Trigonal ScIn2BN4 from first principles

This crystal was modelled from ScAl2BN4 (P3m1; itself made from AlN by substitution) by replacing Al by In.

Structure relaxed by r2SCAN in our DFT code. Also run on that structure: G0W0@PBE (VASP). Relaxed separately: the machine-learned potential MACE-MPA-0.

Computing times, on virtual CPUs of a shared Intel Xeon (Granite Rapids) server
Method | k-points | One run
r2SCAN (our DFT code) | 9×9×2 | 42 s on 1 CPU
r2SCAN (VASP) | 9×9×2 | not given
r2SCAN+SOC (our DFT code) | 9×9×2 | 2.8 min on 1 CPU
HSE06 (VASP) | 5×5×1 | not given
G0W0@PBE (VASP) | 4×4×1 | not given
MACE-MPA-0 | n/a | under 1 s on 1 CPU
One run is the wall time to compute the 8-atom cell from scratch, at fixed geometry with those k-points, plus any analysis of its bands, orbitals and charges, which differs between methods.

A machine-learned potential finds that this structure, once disturbed, distorts and gains at least 295 meV per atom. The G0W0@PBE gap is rough, as its k-mesh is coarse.

{"space_group": "P3m1 (No. 156)", "abc_angstrom": [3.4, 3.4, 10.495], "angles": [90, 90, 120], "sites": [["B", "1a", 0, 0, 0.0269], ["N", "1b", 0.3333, 0.6667, 0.4131], ["N", "1a", 0, 0, 0.1616], ["N", "1b", 0.3333, 0.6667, 0.9796], ["N", "1a", 0, 0, 0.6968], ["In", "1a", 0, 0, 0.4929], ["In", "1b", 0.3333, 0.6667, 0.7741], ["Sc", "1b", 0.3333, 0.6667, 0.2151]]}

Property | Method and value
Band gap (eV) | r2SCAN gives 0.95, G0W0@PBE gives 1.27
Formation energy (eV/atom) | r2SCAN gives −0.393, MACE-MPA-0 gives −0.263
Volume per atom (Å³) | r2SCAN gives 13.13, MACE-MPA-0 gives 13.34
Harmonic-mean electron mass (m_e) | r2SCAN gives 0.207
Harmonic-mean hole mass (m_e) | r2SCAN gives 0.46

In r2SCAN the gap is direct; the valence edge is mainly N p. The hybrid HSE06 in the program VASP disagrees on the band gap, giving 1.66 eV.

At 0 K, r2SCAN finds it unstable, with imaginary vibration at the zone centre (down to 334i cm⁻¹).